Crystal record: Ag2Cu2Al (Imm2)

The starting structure is that of Ag (Fm-3m), with 2/5 of the Ag replaced by Cu and 1/5 of the Ag replaced by Al in one ordered arrangement.

r2SCAN: meta-GGA DFT (VASP), gave the structure

Computing times, on virtual CPUs of a shared Intel Xeon server
Method | k-points | One run
r2SCAN (VASP) | 13×13×13 | not given
r2SCAN (GPAW) | 13×13×13 | 15 min on 8 CPUs
One run is the wall time to compute the 5-atom cell from scratch, at fixed geometry with those k-points, plus any analysis of its bands, orbitals and charges, which differs between methods.

The density of states is a broadened average over interpolated bands, and can be 20% or more from the value at the Fermi level itself. The k-mesh alone can make changes of about 3% in the density of states, so its trend here is hardly resolved.

Method | Formation energy (eV/atom) | Volume per atom (Å³) | Density of states at E_F (states/eV per atom)
r2SCAN | 0.003 | 14.40 | 0.26

It has no band gap in r2SCAN. The machine-learned potential MACE-MPA-0 has no result, as it relaxes the parent to another structure. The force field EAM has no result, as it relaxes the parent to another structure.

The crystal is orthorhombic (Imm2). Its primitive cell in POSCAR format:
Ag2Cu2Al
1.0
2.887 0 0
0 3.4916 0
-1.4435 -1.7458 7.1448
Al Cu Ag
1 2 2
Direct
0.7924 0.7924 0.5848
0.0016 0.0016 0.0032
0.2054 0.2054 0.4108
0.6013 0.6013 0.2026
0.3993 0.3993 0.7986